Relaxed structures: BiSbTe3

Biaxial strain was applied to a sheet of BiSbTe3 in its plane. Positive strain is tensile. Only the atoms relaxed in the strained cells.

A sheet of BiSbTe3, +2% biaxial strain in its plane, relaxed in PBEsol (VASP):
5
Lattice="4.3762 0 0 -2.1881 3.7899 0 0 0 20.4376" pbc="T T F"
Te 2.188 1.263 6.579
Sb 0 2.527 8.212
Te 0 0 10.116
Bi 2.188 1.263 12.139
Te 0 2.527 13.854
